Relaxed structures: YSc4In3N8

One point defect at a time was put into YSc4In3N8: N vacancy (next to 2 In, 2 Sc and 2 Y); N vacancy (next to 1 In and 5 Sc); N vacancy (next to 2 In and 4 Sc). The perfect cell has 32 atoms. Its lattice was held, and the atoms relaxed.

A neutral N vacancy (next to 2 In, 2 Sc and 2 Y) in YSc4In3N8 (C2/m), 32-atom cell, relaxed in r2SCAN:
31
Lattice="0.512 -3.2628 -5.6277 -0.512 -3.2628 5.6277 -10.691 1.6314 0.028" pbc="T T T"
Sc -4.943 -3.27 -4.177
N -1.02 -3.263 -3.971
In -7.611 -1.631 -3.478
N -3.807 -1.632 -3.2
N -6.346 -3.245 -2.373
In -2.584 -3.265 -2.123
N -9.094 -1.632 -1.687
Sc -5.241 -4.893 -1.361
Sc -5.207 -1.632 -1.377
N -1.344 -4.854 -1.063
N -1.344 -1.672 -1.064
Sc -7.866 -3.185 -0.578
Sc -7.864 -0.077 -0.58
N -4.051 -3.261 -0.271
N -4.025 -0.001 -0.281
In -0.001 -3.263 -0.024
N -6.7 -4.896 0.315
N -6.697 -1.63 0.357
Sc -2.782 -4.895 0.653
Sc -2.776 -1.631 0.654
N -9.385 -3.272 1.011
N -9.387 0.009 1.01
Sc -5.451 -3.255 1.449
N -1.569 -3.263 1.7
In -8.222 -1.631 2.312
N -4.319 -1.631 2.427
Y -0.285 -4.919 2.753
Y -0.284 -1.607 2.754
N -6.861 -3.28 3.259
In -3.069 -3.261 3.51
In -11.127 -1.632 5.543

A neutral N vacancy (next to 2 In, 2 Sc and 2 Y) in YSc4In3N8 (C2/m), 32-atom cell, relaxed in PBEsol:
31
Lattice="0.5131 -3.2468 -5.5991 -0.5131 -3.2468 5.5991 -10.6385 1.6234 0.0347" pbc="T T T"
Sc -4.917 -3.254 -4.154
N -1.015 -3.247 -3.955
In -7.566 -1.624 -3.452
N -3.798 -1.624 -3.186
N -6.31 -3.233 -2.347
In -2.575 -3.249 -2.114
N -9.046 -1.625 -1.672
Sc -5.177 -1.624 -1.362
Sc -5.211 -4.869 -1.346
N -1.333 -4.835 -1.058
N -1.334 -1.659 -1.059
Sc -7.821 -3.168 -0.572
Sc -7.819 -0.078 -0.573
N -4.034 -3.245 -0.261
N -4.013 -0.001 -0.269
In 0.001 -3.247 -0.025
N -6.662 -4.872 0.312
N -6.659 -1.622 0.354
Sc -2.772 -4.87 0.652
Sc -2.766 -1.623 0.654
N -9.336 -3.255 1.014
N -9.338 0.008 1.013
Sc -5.427 -3.239 1.446
N -1.567 -3.247 1.689
In -8.181 -1.624 2.308
N -4.309 -1.624 2.412
Y -0.289 -4.898 2.734
Y -0.288 -1.596 2.735
N -6.825 -3.26 3.255
In -3.062 -3.245 3.492
In -11.071 -1.623 5.518

A neutral N vacancy (next to 2 In, 2 Sc and 2 Y) in YSc4In3N8 (C2/m), 32-atom cell, relaxed in r2SCAN+D3(BJ):
31
Lattice="0.5096 -3.2514 -5.6076 -0.5096 -3.2514 5.6076 -10.6528 1.6257 0.0268" pbc="T T T"
Sc -4.929 -3.258 -4.165
N -1.017 -3.251 -3.955
In -7.584 -1.625 -3.468
N -3.794 -1.626 -3.188
N -6.326 -3.234 -2.366
In -2.573 -3.253 -2.117
N -9.061 -1.627 -1.682
Sc -5.219 -4.876 -1.358
Sc -5.188 -1.627 -1.372
N -1.337 -4.839 -1.057
N -1.337 -1.664 -1.058
Sc -7.838 -3.177 -0.582
Sc -7.837 -0.073 -0.584
N -4.036 -3.25 -0.272
N -4.012 -0.001 -0.281
In -0.001 -3.251 -0.023
N -6.675 -4.879 0.313
N -6.672 -1.624 0.356
Sc -2.773 -4.877 0.654
Sc -2.767 -1.625 0.655
N -9.351 -3.26 1.007
N -9.353 0.008 1.006
Sc -5.435 -3.244 1.442
N -1.565 -3.252 1.694
In -8.192 -1.626 2.3
N -4.303 -1.625 2.418
Y -0.282 -4.9 2.746
Y -0.28 -1.603 2.747
N -6.838 -3.268 3.246
In -3.059 -3.25 3.498
In -11.087 -1.626 5.523

A neutral N vacancy (next to 1 In and 5 Sc) in YSc4In3N8 (C2/m), 32-atom cell, relaxed in r2SCAN:
31
Lattice="0.512 -3.2628 -5.6277 -0.512 -3.2628 5.6277 -10.691 1.6314 0.028" pbc="T T T"
Sc -5.044 -3.263 -4.163
N -1.088 -3.262 -3.936
In -7.641 -1.618 -3.514
N -3.809 -1.668 -3.257
Y -10.435 -3.264 -2.756
Y 0.251 -1.629 -2.775
N -6.357 -3.264 -2.442
In -2.558 -3.263 -2.128
N -9.074 -1.637 -1.689
Sc -5.268 -4.832 -1.456
Sc -5.268 -1.694 -1.456
N -1.292 -4.87 -0.98
N -1.297 -1.653 -0.984
Sc -7.944 -3.264 -0.66
Sc -7.887 -0.001 -0.685
N -4.022 -3.262 -0.33
In -10.672 -1.626 0.033
In -0.013 -0.005 0.005
N -6.612 -4.911 0.294
N -6.617 -1.616 0.294
Sc -2.709 -4.808 0.761
Sc -2.712 -1.716 0.764
N -9.368 -3.262 1.039
N -9.366 -0.002 1.041
Sc -5.444 -3.263 1.364
N -1.606 -3.264 1.754
In -8.151 -1.646 2.116
N -4.319 -1.596 2.369
N -6.86 -3.262 3.212
In -3.217 -3.261 3.697
N -9.598 -1.626 3.947

A neutral N vacancy (next to 1 In and 5 Sc) in YSc4In3N8 (C2/m), 32-atom cell, relaxed in PBEsol:
31
Lattice="0.5131 -3.2468 -5.5991 -0.5131 -3.2468 5.5991 -10.6385 1.6234 0.0347" pbc="T T T"
Sc -5.018 -3.246 -4.142
N -1.084 -3.246 -3.916
In -7.595 -1.61 -3.49
N -3.8 -1.662 -3.248
Y 0.252 -1.622 -2.757
Y -10.381 -3.247 -2.732
N -6.313 -3.248 -2.423
In -2.549 -3.248 -2.116
N -9.024 -1.63 -1.672
Sc -5.241 -4.806 -1.447
Sc -5.24 -1.687 -1.447
N -1.291 -4.846 -0.972
N -1.296 -1.647 -0.975
Sc -7.844 -0.001 -0.679
Sc -7.903 -3.247 -0.649
N -4.005 -3.245 -0.318
In -10.622 -1.618 0.043
In -0.013 -0.005 0.007
N -6.573 -4.888 0.286
N -6.577 -1.609 0.284
Sc -2.699 -4.784 0.762
Sc -2.702 -1.709 0.764
N -9.32 -3.246 1.041
N -9.318 -0.002 1.041
Sc -5.42 -3.247 1.357
N -1.609 -3.248 1.756
In -8.107 -1.638 2.112
N -4.311 -1.587 2.35
N -6.814 -3.246 3.206
In -3.21 -3.245 3.679
N -9.55 -1.618 3.935

A neutral N vacancy (next to 1 In and 5 Sc) in YSc4In3N8 (C2/m), 32-atom cell, relaxed in r2SCAN+D3(BJ):
31
Lattice="0.5096 -3.2514 -5.6076 -0.5096 -3.2514 5.6076 -10.6528 1.6257 0.0268" pbc="T T T"
Sc -5.024 -3.252 -4.151
N -1.086 -3.25 -3.924
In -7.613 -1.612 -3.502
N -3.795 -1.66 -3.243
Y 0.25 -1.623 -2.767
Y -10.398 -3.253 -2.749
N -6.336 -3.252 -2.433
In -2.547 -3.252 -2.12
N -9.042 -1.631 -1.682
Sc -5.246 -1.687 -1.45
Sc -5.246 -4.816 -1.45
N -1.29 -4.855 -0.978
N -1.295 -1.646 -0.981
Sc -7.912 -3.252 -0.66
Sc -7.858 0 -0.684
N -4.008 -3.25 -0.329
In -10.634 -1.62 0.032
In -0.011 -0.004 0.005
N -6.59 -4.894 0.293
N -6.593 -1.611 0.293
Sc -2.704 -4.794 0.756
Sc -2.706 -1.709 0.758
N -9.336 -3.25 1.034
N -9.333 -0.001 1.036
Sc -5.427 -3.252 1.361
N -1.603 -3.252 1.747
In -8.12 -1.64 2.108
N -4.303 -1.591 2.362
N -6.834 -3.25 3.2
In -3.204 -3.25 3.682
N -9.563 -1.621 3.933

A neutral N vacancy (next to 2 In and 4 Sc) in YSc4In3N8 (C2/m), 32-atom cell, relaxed in r2SCAN:
31
Lattice="0.512 -3.2628 -5.6277 -0.512 -3.2628 5.6277 -10.691 1.6314 0.028" pbc="T T T"
Sc -5.012 -3.186 -4.247
N -1.072 -3.277 -3.938
In -7.633 -1.631 -3.456
N -3.812 -1.632 -3.193
Y 0.256 -4.897 -2.806
N -6.344 -3.282 -2.402
In -2.609 -3.328 -2.162
N -9.094 -1.629 -1.672
Sc -5.263 -4.893 -1.306
Sc -5.212 -1.631 -1.346
N -1.339 -1.633 -1.066
N -1.272 -4.893 -0.978
Sc -7.928 -3.252 -0.657
Sc -7.93 -0.011 -0.662
N -4.043 -3.255 -0.254
N -4.042 -0.006 -0.255
In -10.675 -4.888 0.021
In -10.682 -1.637 0.028
N -6.642 -4.896 0.345
N -6.632 -1.631 0.359
Sc -2.67 -1.63 0.574
Sc -2.774 -4.895 0.702
N -9.371 0.007 1.04
N -9.351 -3.271 1.053
Sc -5.522 -3.342 1.382
N -1.583 -3.247 1.693
In -8.114 -1.634 2.15
Y -0.263 -4.892 2.811
N -6.853 -3.245 3.23
In -3.124 -3.194 3.465
N -9.611 -1.634 3.948

A neutral N vacancy (next to 2 In and 4 Sc) in YSc4In3N8 (C2/m), 32-atom cell, relaxed in PBEsol:
31
Lattice="0.5131 -3.2468 -5.5991 -0.5131 -3.2468 5.5991 -10.6385 1.6234 0.0347" pbc="T T T"
Sc -4.985 -3.169 -4.221
N -1.074 -3.264 -3.918
In -7.585 -1.623 -3.431
N -3.808 -1.625 -3.181
Y -10.381 -3.25 -2.758
N -6.298 -3.268 -2.377
In -2.597 -3.314 -2.149
N -9.043 -1.621 -1.657
Sc -5.238 -4.87 -1.29
Sc -5.187 -1.623 -1.334
N -1.338 -1.626 -1.069
N -1.269 -4.869 -0.97
Sc -7.89 -0.011 -0.656
Sc -7.888 -3.236 -0.65
N -4.032 -3.239 -0.243
N -4.03 -0.002 -0.247
In -10.622 -4.866 0.027
In -10.628 -1.628 0.034
N -6.604 -4.872 0.343
N -6.593 -1.624 0.357
Sc -2.655 -1.621 0.568
Sc -2.766 -4.871 0.7
N -9.322 0.007 1.041
N -9.302 -3.255 1.054
Sc -5.496 -3.325 1.377
N -1.585 -3.229 1.684
In -8.07 -1.626 2.146
Y -0.262 -4.868 2.793
N -6.808 -3.227 3.225
In -3.114 -3.176 3.448
N -9.562 -1.627 3.935

A neutral N vacancy (next to 2 In and 4 Sc) in YSc4In3N8 (C2/m), 32-atom cell, relaxed in r2SCAN+D3(BJ):
31
Lattice="0.5096 -3.2514 -5.6076 -0.5096 -3.2514 5.6076 -10.6528 1.6257 0.0268" pbc="T T T"
Sc -4.993 -3.177 -4.231
N -1.072 -3.267 -3.923
In -7.605 -1.625 -3.446
N -3.798 -1.626 -3.18
Y -10.397 -3.254 -2.769
N -6.322 -3.27 -2.393
In -2.6 -3.319 -2.155
N -9.061 -1.623 -1.668
Sc -5.242 -4.876 -1.303
Sc -5.192 -1.625 -1.343
N -1.333 -1.626 -1.061
N -1.268 -4.876 -0.974
Sc -7.896 -3.241 -0.657
Sc -7.899 -0.011 -0.662
N -4.027 -3.245 -0.256
N -4.028 -0.006 -0.256
In -10.638 -4.872 0.019
In -10.644 -1.63 0.026
N -6.619 -4.878 0.343
N -6.609 -1.625 0.357
Sc -2.665 -1.624 0.575
Sc -2.766 -4.877 0.7
N -9.32 -3.258 1.048
N -9.338 0.006 1.035
Sc -5.502 -3.328 1.378
N -1.58 -3.235 1.688
In -8.086 -1.628 2.141
Y -0.262 -4.875 2.801
N -6.827 -3.234 3.217
In -3.113 -3.181 3.452
N -9.575 -1.629 3.933
